Computed properties of SrPtAgGe2 (I-4m2)

SrPtAgGe2 was modelled from SrPdAgGe2 (I-4m2) by replacing Pd by Pt.

How was it computed?
Our DFT code relaxed the cell in PBEsol, with our DFT code's soft PAW datasets, plane waves to 420 eV, Gaussian smearing of 0.1 eV. A copy was also relaxed with the hybrid HSE06 (our DFT code), the machine-learned potential SevenNet-0 and r2SCAN (our DFT code).

Computing times, on virtual CPUs of a shared AMD EPYC server
Method | k-points | One run
PBEsol (our DFT code) | 9×9×9 | 43 s on 1 CPU
MN15-L (VASP) | 9×9×9 | not given
r2SCAN (our DFT code) | 9×9×9 | 56 s on 1 CPU
HSE06 (our DFT code) | 7×7×7 | 54 s on 4 CPUs
SevenNet-0 | n/a | under 1 s on 1 CPU
One run is the wall time to compute the 5-atom cell from scratch, at fixed geometry with those k-points, plus any analysis of its bands, orbitals and charges, which differs between methods.

HSE06 tends to make a metal's bands too wide and its moments too large, so a GGA is often nearer to measurement. The density of states is a broadened average over interpolated bands, and can be 20% or more from the value at the Fermi level itself.

Where are the atoms?
The crystal is tetragonal (I-4m2). Its primitive cell in fractional coordinates:
a, b, c = 6.021, 6.021, 4.42 Å; α, β, γ = 68.47°, 68.47°, 43.07°
Ge 0.3759 0.3759 0.6241
Ge 0.6241 0.6241 0.3759
Sr 0 0 0
Pt 0.75 0.75 0.75
Ag 0.25 0.25 0.25

What is known of its stability?
At 0 K, PBEsol finds no imaginary vibration at the zone centre, though SevenNet-0 finds it unstable, with imaginary vibration at the zone centre (down to 32i cm⁻¹).

What does the calculation predict?
Property | Method and value
Formation energy (eV/atom) | PBEsol gives −0.551, HSE06 gives −0.544, SevenNet-0 gives −0.562, r2SCAN gives −0.550
Volume per atom (Å³) | PBEsol gives 20.10, HSE06 gives 20.60, SevenNet-0 gives 21.26, r2SCAN gives 20.56
Bulk modulus (GPa) | PBEsol gives 86, HSE06 gives 84, r2SCAN gives 84
Density of states at E_F (states/eV per atom) | PBEsol gives 0.49, HSE06 gives 0.38, r2SCAN gives 0.46
Shear modulus (GPa) | PBEsol gives 34, HSE06 gives 36, r2SCAN gives 35
Debye temperature from elasticity (K) | PBEsol gives 240, HSE06 gives 249, r2SCAN gives 243

It has no band gap in PBEsol. It has none in HSE06 either. mBEEF in the program VASP has no result, as its relaxation didn't settle in 14 steps.